Computed properties of NaAgF2 (Pmma)

This crystal was derived from AgF (P63/mmc) by replacing 50% of the Ag by K in an ordered pattern, then replacing K by Na.

Method
The geometry is from r2SCAN (VASP, 520 eV cutoff) under symmetry constraints. Single-point runs followed with the hybrid HSE06 (VASP). Values from PBEsol (VASP) and the machine-learned potential SevenNet-0 follow a separate relaxation.

Computing times, on virtual CPUs of a shared Intel Xeon server
Method | k-points | One run
r2SCAN (VASP) | 6×12×7 | 2.9 min on 6 CPUs
PBEsol (VASP) | 6×12×7 | 3.2 min on 2 CPUs
HSE06 (VASP) | 4×7×4 | 27 min on 16 CPUs
SevenNet-0 | n/a | under 1 s on 1 CPU
One run is the wall time to compute the 8-atom cell from scratch, at fixed geometry with those k-points, plus any analysis of its bands, orbitals and charges, which differs between methods.

Structure
The crystal is orthorhombic (Pmma). Its primitive cell in fractional coordinates:
a, b, c = 5.916, 3.226, 5.768 Å; α, β, γ = 90°, 90°, 90°
F 0 0 0
F 0 0.5 0.5
F 0.5 0 0
F 0.5 0.5 0.5
Na 0.75 0.5 0.8311
Na 0.25 0.5 0.1689
Ag 0.75 0 0.3244
Ag 0.25 0 0.6756

Na has 6 F at 2.40 to 2.42 Å; Ag has 6 F at 2.39 to 2.41 Å.

Stability
At 0 K, local-orbital PBEsol in the program SIESTA finds no imaginary vibration at the zone centre.

Properties
Property | Method and value
Band gap (eV) | r2SCAN gives 1.00, HSE06 gives 2.43, PBEsol gives 0.37
Formation energy (eV/atom) | r2SCAN gives −2.016, PBEsol gives −1.752, SevenNet-0 gives −1.795
Volume per atom (Å³) | r2SCAN gives 13.76, PBEsol gives 13.70, SevenNet-0 gives 14.80
Bulk modulus (GPa) | SevenNet-0 gives 43
Harmonic-mean electron mass (m_e) | r2SCAN gives 0.467, PBEsol gives 0.421
Harmonic-mean hole mass (m_e) | r2SCAN gives 2.04, PBEsol gives 1.91
Highest TO phonon at Γ (cm⁻¹) | SevenNet-0 gives 302

In r2SCAN the gap is indirect; the valence edge is mainly Ag d and F p; the conduction edge is mainly Ag s.